Relaxed structures: Mg2Cd6S3Se5

One point defect at a time was put into Mg2Cd6S3Se5: Se-on-S antisite (site 3 of 3); Cd vacancy (site 3 of 6). The perfect cell has 32 atoms. Its lattice was held, and the atoms relaxed.

Mg2Cd6S3Se5 (Cm), relaxed in PBEsol:
{"group": "Cm", "cell": {"a": 28.291, "b": 4.215, "c": 7.3, "beta": 104.95}, "sites": [["Cd", "2a", 0.0018, 0.5, 0.8359], ["Cd", "2a", 0.0037, 0, 0.3366], ["Cd", "2a", 0.2444, 0, 0.5777], ["Cd", "2a", 0.2481, 0.5, 0.0812], ["Cd", "2a", 0.3714, 0, 0.047], ["Cd", "2a", 0.372, 0.5, 0.5295], ["Mg", "2a", 0.1286, 0.5, 0.2934], ["Mg", "2a", 0.1291, 0, 0.7977], ["S", "2a", 0.218, 0.5, 0.3821], ["S", "2a", 0.2188, 0, 0.8879], ["S", "2a", 0.3409, 0.5, 0.1729], ["Se", "2a", 0.0982, 0.5, 0.931], ["Se", "2a", 0.0997, 0, 0.4337], ["Se", "2a", 0.3406, 0, 0.6752], ["Se", "2a", 0.4679, 0, 0.1368], ["Se", "2a", 0.4682, 0.5, 0.6332]]}

A neutral Se-on-S antisite (site 3 of 3) in Mg2Cd6S3Se5 (Cm), 32-atom cell, relaxed in r2SCAN:
32
Lattice="1.8868 -4.2452 -7.1062 1.8868 4.2452 -7.1062 12.367 -2.1226 7.0852" pbc="T T T"
Mg 6.561 -0.007 -10.941
Cd 2.601 0.003 -9.446
Se 5.166 0.005 -8.772
Cd 9.016 -0.001 -7.751
Mg 5.606 -2.119 -7.385
Mg 5.626 2.119 -7.371
S 7.963 -2.121 -6.761
Cd 1.66 -2.116 -5.9
Cd 1.649 2.115 -5.906
Cd 12.145 -2.122 -5.651
Se 4.221 -2.12 -5.214
Se 4.209 2.121 -5.223
Se 14.7 -2.121 -4.973
Cd 8.072 -2.125 -4.197
Cd 8.165 2.125 -4.171
Mg 4.687 0.007 -3.836
Se 10.629 -2.125 -3.51
S 7.039 -4.26 -3.212
S 7.049 0.015 -3.211
Cd 0.75 -0.003 -2.338
Cd 11.191 -4.301 -2.135
Cd 11.181 0.055 -2.138
Se 3.303 -0.005 -1.662
Se 13.748 -4.256 -1.43
Se 13.737 0.01 -1.434
Cd 7.126 0.002 -0.643
Se 9.689 -4.239 0.029
Se 9.687 -0.006 0.032
S 6.099 -2.124 0.369
Cd 10.212 -2.123 1.509
Se 12.789 -2.124 2.139
S 8.752 -2.121 3.592

A neutral Se-on-S antisite (site 3 of 3) in Mg2Cd6S3Se5 (Cm), 32-atom cell, relaxed in PBEsol:
32
Lattice="1.8733 -4.2154 -7.0556 1.8733 4.2154 -7.0556 12.2733 -2.1077 7.0333" pbc="T T T"
Mg 6.515 -0.008 -10.863
Cd 2.573 0.003 -9.382
Se 5.113 0.006 -8.714
Cd 8.953 -0.001 -7.696
Mg 5.566 -2.103 -7.332
Mg 5.588 2.103 -7.316
S 7.921 -2.106 -6.709
Cd 1.638 -2.101 -5.86
Cd 1.626 2.101 -5.867
Cd 12.049 -2.107 -5.613
Se 4.175 -2.105 -5.18
Se 4.162 2.106 -5.191
Se 14.584 -2.106 -4.941
Cd 8.016 -2.11 -4.167
Cd 8.111 2.11 -4.14
Mg 4.657 0.008 -3.81
Se 10.552 -2.11 -3.483
S 7.005 -4.231 -3.185
S 7.016 0.015 -3.184
Cd 0.74 -0.003 -2.324
Cd 11.107 -4.273 -2.122
Cd 11.095 0.057 -2.125
Se 3.269 -0.006 -1.654
Se 13.641 -4.227 -1.422
Se 13.63 0.011 -1.427
Cd 7.076 0.002 -0.639
Se 9.62 -4.208 0.028
Se 9.618 -0.007 0.031
S 6.072 -2.109 0.371
Cd 10.133 -2.108 1.499
Se 12.688 -2.109 2.122
S 8.69 -2.106 3.566

A neutral Cd vacancy (site 3 of 6) in Mg2Cd6S3Se5 (Cm), 32-atom cell, relaxed in r2SCAN:
31
Lattice="1.8868 -4.2452 -7.1062 1.8868 4.2452 -7.1062 12.367 -2.1226 7.0852" pbc="T T T"
Mg 6.574 -0.005 -10.942
Cd 2.564 -0.107 -9.371
Se 5.155 -0.009 -8.771
Cd 9.145 0.004 -7.755
Mg 5.661 -2.118 -7.363
Mg 5.63 2.114 -7.37
S 8.029 -2.106 -6.744
Cd 1.659 -2.121 -6.028
Cd 1.598 2.122 -5.909
Cd 12.049 -2.064 -5.568
Se 4.201 -2.122 -5.228
Se 4.181 2.12 -5.228
Se 14.663 -2.1 -4.943
Cd 8.227 -2.122 -4.154
Cd 8.222 2.119 -4.161
Mg 4.685 0.003 -3.831
S 10.661 -2.121 -3.49
S 7.063 -4.246 -3.229
S 7.061 -0.001 -3.211
Cd 0.686 0.11 -2.258
Cd 11.135 0.002 -2.233
Se 3.278 0.005 -1.654
Se 13.442 -4.245 -1.498
Se 13.72 0.002 -1.451
Cd 7.162 -0.004 -0.637
Se 9.84 -4.242 -0.072
Se 9.74 -0.001 0.053
S 6.119 -2.139 0.356
Cd 10.168 -2.179 1.542
Se 12.78 -2.145 2.17
S 8.769 -2.124 3.612

A neutral Cd vacancy (site 3 of 6) in Mg2Cd6S3Se5 (Cm), 32-atom cell, relaxed in PBEsol:
31
Lattice="1.8733 -4.2154 -7.0556 1.8733 4.2154 -7.0556 12.2733 -2.1077 7.0333" pbc="T T T"
Mg 6.528 -0.005 -10.861
Cd 2.526 -0.117 -9.299
Se 5.094 -0.01 -8.711
Cd 9.104 0.004 -7.698
Mg 5.63 -2.101 -7.304
Mg 5.593 2.099 -7.313
S 7.999 -2.089 -6.691
Cd 1.634 -2.107 -5.999
Cd 1.565 2.107 -5.87
Cd 11.948 -2.034 -5.531
Se 4.149 -2.106 -5.195
Se 4.127 2.106 -5.195
Se 14.542 -2.082 -4.907
Cd 8.183 -2.106 -4.122
Cd 8.177 2.104 -4.131
Mg 4.653 0.005 -3.8
S 10.597 -2.123 -3.453
S 7.032 -4.216 -3.204
S 7.031 -0.001 -3.186
Cd 11.045 0.002 -2.23
Cd 0.662 0.119 -2.236
Se 3.231 0.008 -1.642
Se 13.289 -4.216 -1.5
Se 13.607 0.002 -1.447
Cd 7.124 -0.005 -0.632
Se 9.801 -4.212 -0.102
Se 9.681 -0.001 0.055
S 6.099 -2.128 0.356
Cd 10.08 -2.178 1.529
Se 12.673 -2.134 2.155
S 8.716 -2.093 3.599
